Monoclinic TaNb7N8 from first principles

The starting structure is that of NbN (Fm-3m), with 1/8 of the Nb replaced by Ta in one ordered arrangement.

How was it computed?
Structure relaxed by PBEsol in the program VASP. Relaxed separately: the machine-learned potential MACE-MPA-0.

Computing times, on virtual CPUs of a shared server
Method | k-points | One run
PBEsol (VASP) | 6×10×3 | 4 min on 8 CPUs
LAK (VASP) | 6×10×3 | 3.9 min on 16 CPUs
MACE-MPA-0 | n/a | under 1 s on 1 CPU
One run is the wall time to compute the 16-atom cell from scratch, at fixed geometry with those k-points, plus any analysis of its bands, orbitals and charges, which differs between methods.

A machine-learned potential finds that this structure, once disturbed, distorts and gains at least 64 meV per atom. The density of states is a broadened average over interpolated bands, and can be 20% or more from the value at the Fermi level itself.

Where are the atoms?
Monoclinic, P2/m (No. 10), with a = 5.385 Å, b = 3.086 Å, c = 10.270 Å, β = 99.9°
N 2m (0.135, 0, 0.3773), 2n (0.617, 1/2, 0.3719), 2m (0.385, 0, 0.1256), 2n (0.861, 1/2, 0.1217)
Nb 1g (1/2, 0, 1/2), 2n (0.234, 1/2, 0.2439), 1a (0, 0, 0), 1f (0, 1/2, 1/2), 2m (0.234, 0, 0.7435)
Ta 1e (1/2, 1/2, 0)

What is known of its stability?
At 0 K, MACE-MPA-0 finds it unstable, with imaginary vibration at the zone centre (down to 58i cm⁻¹).

What does the calculation predict?
Property | PBEsol | MACE-MPA-0
Formation energy (eV/atom) | −1.204 | −0.950
Volume per atom (Å³) | 10.51 | 11.14
Bulk modulus (GPa) | n/a | 287
Density of states within 0.4 eV of E_F (states/eV per atom) | 0.43 | n/a

It has no band gap in PBEsol, and the states at the Fermi level are mainly Nb d.